Computed properties of Pd2NiIn4 (R-3m)

Pd2NiIn4 was built from Pd2NiSn4 (R-3m) by replacing Sn by In.

How was it computed?
r2SCAN: meta-GGA DFT (our DFT code), gave the structure
HSE06: hybrid DFT (our DFT code), at the r2SCAN geometry
PBEsol: plane-wave DFT (our DFT code), relaxed for itself
SevenNet-l3i5: machine-learned potential, relaxed for itself

Computing times, on virtual CPUs of a shared AMD EPYC server
Method | k-points | One run
r2SCAN (our DFT code) | 11×11×11 | 1.9 min on 1 CPU
r2SCAN (VASP) | 11×11×11 | not given
PBEsol (our DFT code) | 11×11×11 | 68 s on 1 CPU
r2SCAN+rVV10 (our DFT code) | 11×11×11 | 69 s on 1 CPU
HSE06 (our DFT code) | 9×9×9 | 36 s on 16 CPUs
HSEsol (our DFT code) | 9×9×9 | 40 s on 16 CPUs
SevenNet-l3i5 | n/a | under 1 s on 1 CPU
One run is the wall time to compute the 7-atom cell from scratch, at fixed geometry with those k-points, plus any analysis of its bands, orbitals and charges, which differs between methods.

The properties listed below are for a state with no moment on Ni. HSE06 tends to make a metal's bands too wide and its moments too large, so a GGA is often nearer to measurement. The density of states is a broadened average over interpolated bands, and can be 20% or more from the value at the Fermi level itself.

What does the calculation predict?
Property | Method and value
Formation energy (eV/atom) | r2SCAN gives −0.296, PBEsol gives −0.248, SevenNet-l3i5 gives −0.270
Volume per atom (Å³) | r2SCAN gives 20.22, PBEsol gives 19.84, SevenNet-l3i5 gives 20.79
Bulk modulus (GPa) | SevenNet-l3i5 gives 83
Density of states at E_F (states/eV per atom) | r2SCAN gives 0.47, HSE06 gives 0.39, PBEsol gives 0.49
Highest phonon at Γ (cm⁻¹) | PBEsol gives 208, SevenNet-l3i5 gives 201

It has no band gap in r2SCAN. It has none in HSE06 or HSEsol either.

What is known of its stability?
At 0 K, PBEsol finds no imaginary vibration at the zone centre.

Where are the atoms?
The crystal is trigonal (R-3m). Its primitive cell in POSCAR format:
Pd2NiIn4
1.0
-2.0744 3.593 0
2.0744 3.593 0
-2.0744 -1.1977 -9.493
Ni Pd In
1 2 4
Direct
0 0 0
0.0921 0.8158 0.7237
0.9079 0.1842 0.2763
0.1984 0.6031 0.4047
0.8016 0.3969 0.5953
0.3752 0.2496 0.8745
0.6248 0.7504 0.1255